Relaxed structures: Mo

Shear strain was applied to pure Mo between [110] and [001]. The strain is the decrease of the right angle between them, in hundredths of a radian. Only the atoms relaxed in the strained cells.

Mo (Im-3m), +1.5% shear strain between [110] and [001], relaxed in RPBE (VASP):
{"group": "C2/m", "cell": {"a": 3.173, "b": 4.487, "c": 2.728, "beta": 124.69}, "sites": [["Mo", "2a", 0, 0, 0]]}

Mo (Im-3m), +3% shear strain between [110] and [001], relaxed in PBEsol (our DFT code):
{"group": "C2/m", "cell": {"a": 3.129, "b": 4.425, "c": 2.671, "beta": 124.11}, "sites": [["Mo", "2a", 0, 0, 0]]}

Mo (Im-3m), +3% shear strain between [110] and [001], relaxed in RPBE (VASP):
{"group": "C2/m", "cell": {"a": 3.173, "b": 4.487, "c": 2.709, "beta": 124.11}, "sites": [["Mo", "2a", 0, 0, 0]]}

Mo (Im-3m), +3% shear strain between [110] and [001], relaxed in r2SCAN (our DFT code):
{"group": "C2/m", "cell": {"a": 3.15, "b": 4.454, "c": 2.689, "beta": 124.11}, "sites": [["Mo", "2a", 0, 0, 0]]}

Mo (Im-3m), +4.5% shear strain between [110] and [001], relaxed in PBEsol (our DFT code):
{"group": "C2/m", "cell": {"a": 3.13, "b": 4.425, "c": 2.652, "beta": 123.54}, "sites": [["Mo", "2a", 0, 0, 0]]}

Mo (Im-3m), +4.5% shear strain between [110] and [001], relaxed in RPBE (VASP):
{"group": "C2/m", "cell": {"a": 3.174, "b": 4.487, "c": 2.69, "beta": 123.54}, "sites": [["Mo", "2a", 0, 0, 0]]}

Mo (Im-3m), +4.5% shear strain between [110] and [001], relaxed in r2SCAN (our DFT code):
{"group": "C2/m", "cell": {"a": 3.151, "b": 4.454, "c": 2.67, "beta": 123.54}, "sites": [["Mo", "2a", 0, 0, 0]]}
